Crystal record: LuAgP2 (P4/nmm)

This crystal was modelled from LuCuSb2 (P4/nmm) by replacing Sb by P, then replacing Cu by Ag.

Method
Our DFT code relaxed the cell in r2SCAN, with our DFT code's soft PAW datasets, plane waves to 500 eV, Gaussian smearing of 0.1 eV. A copy was also relaxed with the hybrid HSE06 (our DFT code), PBEsol (our DFT code) and the machine-learned potential MACE-MPA-0.

Computing times, on virtual CPUs of a shared AMD EPYC server
Method | k-points | One run
r2SCAN (our DFT code) | 10×10×4 | 72 s on 1 CPU
r2SCAN (VASP) | 10×10×4 | not given
PBEsol (our DFT code) | 10×10×4 | 44 s on 1 CPU
r2SCAN (our DFT code, second run) | 10×10×4 | 45 s on 1 CPU
HSE06 (our DFT code) | 8×8×3 | 61 s on 4 CPUs
HISS (our DFT code) | 8×8×3 | 53 s on 4 CPUs
MACE-MPA-0 | n/a | under 1 s on 1 CPU
One run is the wall time to compute the 8-atom cell from scratch, at fixed geometry with those k-points, plus any analysis of its bands, orbitals and charges, which differs between methods.

A machine-learned potential finds that this structure, once disturbed, distorts and gains at least 13 meV per atom. The formation energy's elemental references include orthorhombic P. HSE06 tends to make a metal's bands too wide and its moments too large, so a GGA is often nearer to measurement. The density of states is a broadened average over interpolated bands, and can be 20% or more from the value at the Fermi level itself.

Structure
The crystal is tetragonal, P4/nmm (No. 129, origin choice 1), with a = 3.759 Å, c = 10.178 Å. Its sites are Ag 2a (0, 0, 0); P 2b (0, 0, 1/2), 2c (0, 1/2, 0.1899); Lu 2c (1/2, 0, 0.2838).

Stability
At 0 K, PBEsol finds it unstable, with imaginary vibration at the zone centre (down to 135i cm⁻¹).

Properties
Formation energy (eV/atom): r2SCAN gives −0.753, HSE06 gives −0.735, PBEsol gives −0.734, MACE-MPA-0 gives −0.694
Volume per atom (Å³): r2SCAN gives 17.97, HSE06 gives 18.04, PBEsol gives 17.24, MACE-MPA-0 gives 17.94
Density of states at E_F (states/eV per atom): r2SCAN gives 0.24, HSE06 gives 0.16, PBEsol gives 0.31
Highest phonon at Γ (cm⁻¹): PBEsol gives 288, MACE-MPA-0 gives 266

It has no band gap in r2SCAN. It has none in HSE06 or HISS either.